Relaxed structures: MoIr3

Films of MoIr3 with (0001) faces were cut to different thicknesses. Each has the bulk's composition, and bare surfaces. The in-plane lattice was held at the bulk's, and all atoms relaxed.

MoIr3 (P63/mmc), relaxed in r2SCAN+SOC:
{"group": "P6_3/mmc", "cell": {"a": 5.504, "c": 4.387}, "sites": [["Ir", "6h", 0.1663, 0.3327, 0.25], ["Mo", "2d", "1/3", "2/3", 0.75]]}

The (0001) surface of MoIr3 (P63/mmc), 4.4 Å film, relaxed in r2SCAN:
8
Lattice="5.5033 0 0 -2.7516 4.766 0 0 0 15.185" pbc="T T F"
Ir 1.427 0.824 6.56
Ir 4.076 0.824 6.56
Ir 2.752 3.118 6.56
Mo 0 3.177 6.568
Ir 0 1.648 8.625
Mo 2.752 1.589 8.617
Ir -1.324 3.942 8.625
Ir 1.324 3.942 8.625

The (0001) surface of MoIr3 (P63/mmc), 4.4 Å film, relaxed in PBEsol:
8
Lattice="5.4806 0 0 -2.7403 4.7463 0 0 0 15.185" pbc="T T F"
Ir 1.418 0.819 6.563
Ir 4.062 0.819 6.563
Ir 2.74 3.109 6.563
Mo 0 3.164 6.565
Ir 0 1.638 8.622
Mo 2.74 1.582 8.62
Ir -1.322 3.927 8.622
Ir 1.322 3.927 8.622

The (0001) surface of MoIr3 (P63/mmc), 4.4 Å film, relaxed in r2SCAN+SOC:
8
Lattice="5.5041 0 0 -2.752 4.7667 0 0 0 15.185" pbc="T T F"
Ir 1.427 0.824 6.556
Ir 4.078 0.824 6.556
Ir 2.752 3.119 6.556
Mo 0 3.178 6.57
Ir 0 1.647 8.629
Mo 2.752 1.589 8.615
Ir -1.326 3.943 8.629
Ir 1.326 3.943 8.629

The (0001) surface of MoIr3 (P63/mmc), 6.6 Å film, relaxed in r2SCAN:
12
Lattice="5.5033 0 0 -2.7516 4.766 0 0 0 17.3701" pbc="T T F"
Ir 1.428 0.824 6.541
Ir 4.076 0.824 6.541
Ir 2.752 3.118 6.541
Mo 0 3.177 6.587
Ir 0 1.547 8.685
Mo 2.752 1.589 8.685
Ir -1.412 3.993 8.685
Ir 1.412 3.993 8.685
Ir 1.428 0.824 10.829
Ir 4.076 0.824 10.829
Ir 2.752 3.118 10.829
Mo 0 3.177 10.783

The (0001) surface of MoIr3 (P63/mmc), 6.6 Å film, relaxed in PBEsol:
12
Lattice="5.4806 0 0 -2.7403 4.7463 0 0 0 17.3701" pbc="T T F"
Ir 1.418 0.819 6.549
Ir 4.063 0.819 6.549
Ir 2.74 3.109 6.549
Mo 0 3.164 6.588
Ir 0 1.545 8.685
Mo 2.74 1.582 8.685
Ir -1.403 3.974 8.685
Ir 1.403 3.974 8.685
Ir 1.418 0.819 10.821
Ir 4.063 0.819 10.821
Ir 2.74 3.109 10.821
Mo 0 3.164 10.782

The (0001) surface of MoIr3 (P63/mmc), 6.6 Å film, relaxed in r2SCAN+SOC:
12
Lattice="5.5041 0 0 -2.752 4.7667 0 0 0 17.3701" pbc="T T F"
Ir 1.426 0.823 6.54
Ir 4.078 0.823 6.54
Ir 2.752 3.12 6.54
Mo 0 3.178 6.59
Ir 0 1.547 8.685
Mo 2.752 1.589 8.685
Ir -1.412 3.993 8.685
Ir 1.412 3.993 8.685
Ir 1.426 0.823 10.83
Ir 4.078 0.823 10.83
Ir 2.752 3.12 10.83
Mo 0 3.178 10.78

The (0001) surface of MoIr3 (P63/mmc), 8.7 Å film, relaxed in r2SCAN:
16
Lattice="5.5033 0 0 -2.7516 4.766 0 0 0 19.5551" pbc="T T F"
Ir 1.425 0.823 6.538
Ir 4.078 0.823 6.538
Ir 2.752 3.12 6.538
Mo 0 3.177 6.558
Ir 0 1.567 8.671
Mo 2.752 1.589 8.661
Ir -1.395 3.983 8.671
Ir 1.395 3.983 8.671
Ir 1.357 0.783 10.884
Ir 4.146 0.783 10.884
Mo 0 3.177 10.894
Ir 2.752 3.199 10.884
Ir 0 1.646 13.017
Mo 2.752 1.589 12.997
Ir -1.326 3.943 13.017
Ir 1.326 3.943 13.017

The (0001) surface of MoIr3 (P63/mmc), 8.7 Å film, relaxed in PBEsol:
16
Lattice="5.4806 0 0 -2.7403 4.7463 0 0 0 19.5551" pbc="T T F"
Ir 1.415 0.817 6.55
Ir 4.066 0.817 6.55
Ir 2.74 3.113 6.55
Mo 0 3.164 6.563
Ir 0 1.563 8.679
Mo 2.74 1.582 8.667
Ir -1.387 3.965 8.679
Ir 1.387 3.965 8.679
Ir 1.353 0.781 10.876
Ir 4.127 0.781 10.876
Mo 0 3.164 10.888
Ir 2.74 3.184 10.876
Ir 0 1.634 13.005
Mo 2.74 1.582 12.992
Ir -1.325 3.929 13.005
Ir 1.325 3.929 13.005

The (0001) surface of MoIr3 (P63/mmc), 8.7 Å film, relaxed in r2SCAN+SOC:
16
Lattice="5.5041 0 0 -2.752 4.7667 0 0 0 19.5551" pbc="T T F"
Ir 1.424 0.822 6.538
Ir 4.08 0.822 6.538
Ir 2.752 3.123 6.538
Mo 0 3.178 6.559
Ir 0 1.567 8.671
Mo 2.752 1.589 8.663
Ir -1.395 3.983 8.671
Ir 1.395 3.983 8.671
Ir 1.357 0.784 10.884
Ir 4.147 0.784 10.884
Mo 0 3.178 10.892
Ir 2.752 3.199 10.884
Ir 0 1.644 13.017
Mo 2.752 1.589 12.996
Ir -1.328 3.945 13.017
Ir 1.328 3.945 13.017
